Tetragonal Y2ScInN from first principles

Y2ScInN was derived from Sc3InN (Pm-3m) by replacing 66.7% of the Sc by Y in an ordered pattern.

Method
Structure relaxed by r2SCAN in the program VASP. Also run on that structure: RPA@r2SCAN (VASP). Relaxed separately: PBEsol (VASP) and the machine-learned potential PET-OMat-S.

Computing times, on virtual CPUs of a shared Intel Xeon server
Method | k-points | One run
r2SCAN (VASP) | 7×7×8 | 2.9 min on 2 CPUs
PBEsol (VASP) | 7×7×8 | 79 s on 1 CPU
revTPSS (VASP) | 7×7×8 | 2 min on 2 CPUs
HSE06 (VASP) | 8×8×8 | 16 min on 16 CPUs
RPA@r2SCAN (VASP) | n/a | 91 min on 16 CPUs
PET-OMat-S | n/a | under 1 s on 1 CPU
One run is the wall time to compute the 5-atom cell from scratch, at fixed geometry with those k-points, plus any analysis of its bands, orbitals and charges, which differs between methods. HSE06 (VASP) takes its exact exchange from every second k-point along each axis. The RPA's time for a cell covers about twenty starts of its program, on the primitive cell and several k-meshes, which count as one run.

The RPA's numerical error is about 5 meV per atom in a crystal with a clear gap and 15 in one without, or at times three times that, so it doesn't resolve smaller differences. The density of states is a broadened average over interpolated bands, and can be 20% or more from the value at the Fermi level itself.

Structure
data_Y2ScInN
_symmetry_space_group_name_H-M 'P4/mmm'
_symmetry_Int_Tables_number 123
_cell_length_a 4.799
_cell_length_b 4.799
_cell_length_c 4.517
_cell_angle_alpha 90
_cell_angle_beta 90
_cell_angle_gamma 90
loop_
_atom_site_label
_atom_site_fract_x
_atom_site_fract_y
_atom_site_fract_z
N1 0.5 0.5 0.5
Y1 0 0.5 0.5
Sc1 0.5 0.5 0
In1 0 0 0

Stability
At 0 K, PBEsol finds no imaginary vibration at the zone centre.

Properties
Property | r2SCAN | PBEsol | RPA@r2SCAN | PET-OMat-S
Formation energy (eV/atom) | −1.225 | −1.153 | −1.149 | −1.077
Volume per atom (Å³) | 20.80 | 20.16 | n/a | 20.93
Bulk modulus (GPa) | 97 | 100 | n/a | 90
Density of states at E_F (states/eV per atom) | 0.46 | 0.44 | n/a | n/a
Shear modulus (GPa) | 73 | 74 | n/a | 68
Debye temperature from elasticity (K) | 430 | 431 | n/a | 416
Highest phonon at Γ (cm⁻¹) | n/a | 442 | n/a | 422

It has no band gap in r2SCAN, and the states at the Fermi level are mainly Y d and Sc d. It has none in HSE06 either.